Computed properties of Zr2TiN (P63/mmc)

Zr2TiN was modelled from Zr2AlN (P63/mmc) by replacing Al by Ti.

How was it computed?
We optimised the atoms and lattice with plane-wave PBEsol in VASP, keeping the symmetry. We then ran r2SCAN (VASP) on the result. For comparison we relaxed it with the machine-learned potential MACE-MPA-0.

Computing times, on virtual CPUs of a shared server
Method | k-points | One run
PBEsol (VASP) | 13×13×3 | 3.5 min on 1 CPU
r2SCAN (VASP) | 13×13×3 | 7.6 min on 2 CPUs
MACE-MPA-0 | n/a | under 1 s on 1 CPU
One run is the wall time to compute the 8-atom cell from scratch, at fixed geometry with those k-points, plus any analysis of its bands, orbitals and charges, which differs between methods.

The density of states is a broadened average over interpolated bands, and can be 20% or more from the value at the Fermi level itself.

What does the calculation predict?
Property | Method and value
Formation energy (eV/atom) | PBEsol gives −0.921, MACE-MPA-0 gives −0.815
Volume per atom (Å³) | PBEsol gives 16.35, MACE-MPA-0 gives 17.02
Bulk modulus (GPa) | MACE-MPA-0 gives 108
Density of states at E_F (states/eV per atom) | PBEsol gives 0.90, r2SCAN gives 0.73

It has no band gap in PBEsol, and the states at the Fermi level are mainly Ti d and Zr d.

What is known of its stability?
At 0 K, MACE-MPA-0 finds no imaginary vibration in a supercell of 32 atoms.

Where are the atoms?
The crystal is hexagonal (P63/mmc). Its primitive cell in fractional coordinates:
a, b, c = 3.173, 3.173, 15 Å; α, β, γ = 90°, 90°, 120°
N 0 0 0.5
N 0 0 0
Ti 0.6667 0.3333 0.25
Ti 0.3333 0.6667 0.75
Zr 0.6667 0.3333 0.5874
Zr 0.3333 0.6667 0.0874
Zr 0.3333 0.6667 0.4126
Zr 0.6667 0.3333 0.9126